Relaxed structures: ZrTiSi4

The amount of Hf in ZrTiSi4 was varied, by putting it in place of one Zr atom in cells of 36 and 24 atoms. In each cell the atoms and the lattice relaxed.

ZrTiSi4 (F222), relaxed in LAK (VASP):
{"group": "F222", "cell": {"a": 4.978, "b": 8.534, "c": 8.786}, "sites": [["Si", "8f", 0, 0.158, 0], ["Si", "8i", 0.25, 0.0963, 0.25], ["Ti", "4d", 0.25, 0.25, 0.75], ["Zr", "4b", 0, 0, 0.5]]}

Hf substituting for Zr in ZrTiSi4 (F222), 16.7% Hf, relaxed in PBE (VASP):
{"group": "C222", "cell": {"a": 8.799, "b": 14.883, "c": 8.494}, "sites": [["Hf", "2c", 0, 0.5, 0.5], ["Si", "4i", 0, 0, 0.34], ["Si", "4j", 0, 0.5, 0.161], ["Si", "4k", 0.25, 0.25, 0.0934], ["Si", "4k", 0.25, 0.25, 0.4058], ["Si", "8l", 0, 0.1667, 0.8401], ["Si", "8l", 0, 0.3337, 0.6597], ["Si", "8l", 0.2495, 0.4168, 0.5933], ["Si", "8l", 0.25, 0.0833, 0.9062], ["Ti", "4k", 0.25, 0.25, 0.7496], ["Ti", "8l", 0.2498, 0.4168, 0.2503], ["Zr", "2a", 0, 0, 0], ["Zr", "4g", 0, 0.3334, 0], ["Zr", "4h", 0, 0.1667, 0.5]]}

Hf substituting for Zr in ZrTiSi4 (F222), 16.7% Hf, relaxed in LAK (VASP):
{"group": "C222", "cell": {"a": 8.794, "b": 14.894, "c": 8.51}, "sites": [["Hf", "2c", 0, 0.5, 0.5], ["Si", "4i", 0, 0, 0.3424], ["Si", "4j", 0, 0.5, 0.1591], ["Si", "4k", 0.25, 0.25, 0.0962], ["Si", "4k", 0.25, 0.25, 0.4028], ["Si", "8l", 0, 0.1667, 0.8424], ["Si", "8l", 0.0001, 0.334, 0.6572], ["Si", "8l", 0.2492, 0.4169, 0.5959], ["Si", "8l", 0.25, 0.0833, 0.9033], ["Ti", "4k", 0.25, 0.25, 0.7493], ["Ti", "8l", 0.2497, 0.4168, 0.2504], ["Zr", "2a", 0, 0, 0], ["Zr", "4g", 0, 0.3334, 0], ["Zr", "4h", 0, 0.1668, 0.5]]}

Hf substituting for Zr in ZrTiSi4 (F222), 25% Hf, relaxed in PBE (VASP):
{"group": "I222", "cell": {"a": 8.495, "b": 8.795, "c": 9.915}, "sites": [["Hf", "2a", 0, 0, 0], ["Si", "4e", 0.1609, 0.5, 0.5], ["Si", "4f", 0.1599, 0.5, 0], ["Si", "8k", 0.0934, 0.2494, 0.8752], ["Si", "8k", 0.094, 0.2501, 0.3751], ["Si", "8k", 0.1595, 0, 0.2494], ["Ti", "8k", 0.2498, 0.2498, 0.125], ["Zr", "2c", 0, 0, 0.5], ["Zr", "4j", 0, 0.5, 0.2499]]}

Hf substituting for Zr in ZrTiSi4 (F222), 25% Hf, relaxed in LAK (VASP):
{"group": "I222", "cell": {"a": 8.512, "b": 8.786, "c": 9.928}, "sites": [["Hf", "2a", 0, 0, 0], ["Si", "4e", 0.1591, 0.5, 0.5], ["Si", "4f", 0.1577, 0.5, 0], ["Si", "8k", 0.0958, 0.2492, 0.8754], ["Si", "8k", 0.0969, 0.25, 0.375], ["Si", "8k", 0.1572, 0, 0.2491], ["Ti", "8k", 0.2499, 0.2499, 0.125], ["Zr", "2c", 0, 0, 0.5], ["Zr", "4j", 0, 0.5, 0.2499]]}
